Crystal record: NiSnI6 (R3)

This crystal was built from NiSnBr6 (R3; itself made from FeCl3 by substitution) by replacing Br by I.

rev-vdW-DF2: plane-wave DFT (VASP), gave the structure
r2SCAN0: hybrid DFT (VASP), at the rev-vdW-DF2 geometry
mBJ: DFT with a model potential (VASP), at the rev-vdW-DF2 geometry

Computing times, on virtual CPUs of a shared server
Method | k-points | One run
rev-vdW-DF2 (VASP) | 5×5×5 | 2.8 min on 12 CPUs
mBJ (VASP) | 5×5×5 | 19 min on 6 CPUs
r2SCAN0 (VASP) | 3×3×3 | 19 min on 8 CPUs
One run is the wall time to compute the 8-atom cell from scratch, at fixed geometry with those k-points, plus any analysis of its bands, orbitals and charges, which differs between methods.

Spin-orbit coupling is left out of the properties listed below, though the crystal holds I. The formation energy's elemental references include the I2 molecule. In rev-vdW-DF2, the conduction edge lies off the points of symmetry and was only roughly located, which at times puts the electron mass 10% or more off. In rev-vdW-DF2, the valence edge lies off the points of symmetry and was only roughly located, which at times puts the hole mass 10% or more off. The spins were started parallel, and another order may lie lower.

{"space_group": "R3 (No. 146, hexagonal axes)", "abc_angstrom": [7.023, 7.023, 19.848], "angles": [90, 90, 120], "sites": [["Ni", "3a", 0, 0, 0.6661], ["I", "9b", 0.3544, 0.3321, 0.082], ["I", "9b", 0.0197, 0.3505, 0.2512], ["Sn", "3a", 0, 0, 0.334]]}

Ni has 6 I at 2.73 to 2.74 Å; Sn has 6 I at 2.90 to 2.92 Å.

Property | rev-vdW-DF2 | r2SCAN0 | mBJ
Band gap (eV) | 0.34 | 2.16 | 0.99
Formation energy (eV/atom) | −0.561 | n/a | n/a
Spin moment per atom (μB) | 0.25 | 0.25 | 0.25
Volume per atom (Å³) | 35.32 | n/a | n/a
Harmonic-mean electron mass (m_e) | 0.938 | n/a | 1.310
Harmonic-mean hole mass (m_e) | 0.97 | n/a | 0.91

In rev-vdW-DF2 the valence edge is mainly I p and Ni d; the conduction edge is mainly I p and Sn s. Local-orbital LDA in the program SIESTA disagrees on the volume per atom, giving 32.36 Å³.

At 0 K, local-orbital LDA in the program SIESTA finds no imaginary vibration at the zone centre.